BaTa2O6 (C2/m)

BaTa2O6 was derived from CaTa2O6 (C2/m) by replacing Ca by Ba.

Method
Our DFT code relaxed the cell in r2SCAN, with our DFT code's soft PAW datasets, plane waves to 500 eV, Gaussian smearing of 0.02 eV. That geometry also served for the hybrid HSE06 (our DFT code). A copy was also relaxed with PBEsol (our DFT code).

Computing times, on virtual CPUs of a shared AMD EPYC server
Method | k-points | One run
r2SCAN (our DFT code) | 8×8×4 | 82 s on 1 CPU
PBEsol (our DFT code) | 8×8×4 | 65 s on 1 CPU
r2SCAN+rVV10 (our DFT code) | 8×8×4 | 43 s on 1 CPU
TASK (VASP) | 8×8×4 | not given
HISS (our DFT code) | 5×5×3 | 38 s on 2 CPUs
HSE06 (our DFT code) | 5×5×3 | 32 s on 2 CPUs
HSE06+BSE (VASP) | 6×6×3 | not given
One run is the wall time to compute the 9-atom cell from scratch, at fixed geometry with those k-points, plus any analysis of its bands, orbitals and charges, which differs between methods. The time of a method with +BSE in its name includes its semilocal bands and screening, but not the run whose gap it borrows.

For the thermal conductivity, force constants were fitted to randomly displaced supercells, with k-meshes of their own, for the phonons' Boltzmann equation with three-phonon, four-phonon and isotope scattering. The crystal is perfect, ordered and at its 0 K volume, and conduction and scattering by electrons are left out. With r2SCAN or PBEsol, half of about 90 measured crystals came within a fifth and nine in ten within a factor of 2, not counting the softest and most anharmonic, for which no value is given. Heat that tunnels between modes is added, by Wigner's formula. A learned potential lacks long-range dipole forces, and is typically 10 to 25% from DFT.

Properties
Property | r2SCAN | HSE06 | PBEsol
Band gap (eV) | 4.52 | 5.60 | 3.94
Formation energy (eV/atom) | −3.217 | n/a | −3.014
Volume per atom (Å³) | 15.67 | n/a | 15.50
Mean lattice thermal conductivity at 300 K (W/(m K)) | 4.91 | n/a | 4.49
Mean static permittivity | n/a | n/a | 14.2

In r2SCAN the gap is indirect; the valence edge is mainly O p; the conduction edge is mainly Ta d. Excitons were added by the Bethe-Salpeter equation (HSE06+BSE, in VASP), on PBEsol bands moved rigidly to the gap of HSE06. In tests, such excitons' binding energies lay up to 35% above those of published calculations. The ions are held still. In a polar crystal their screening weakens the real binding, at times severalfold if it is well under 1 eV. The equation's k-mesh and limited bands can put its refractive index 5% off, or 10% near the absorption edge. HSE06's gap is often 1 to 3 eV too narrow in a wide-gap crystal, and about 1 eV in a thin film, which puts the excitons too low by as much, and an index up to 15% too high. In HSE06+BSE, the lowest direct exciton's binding energy is 1.03 eV and the mean refractive index at 589 nm is 2.04. The binding energy counts from the smallest direct gap, and that exciton is dark or weak.

Stability
At 0 K, r2SCAN finds no imaginary vibration at the zone centre.

Structure
The crystal is monoclinic, C2/m (No. 12), with a = 9.928 Å, b = 3.901 Å, c = 7.872 Å, β = 112.3°. Its sites are O 4i (0.006, 0, 0.664), 4i (0.303, 0, 0.439), 4i (0.690, 0, 0.157); Ba 2a (0, 0, 0); Ta 4i (0.173, 0, 0.610).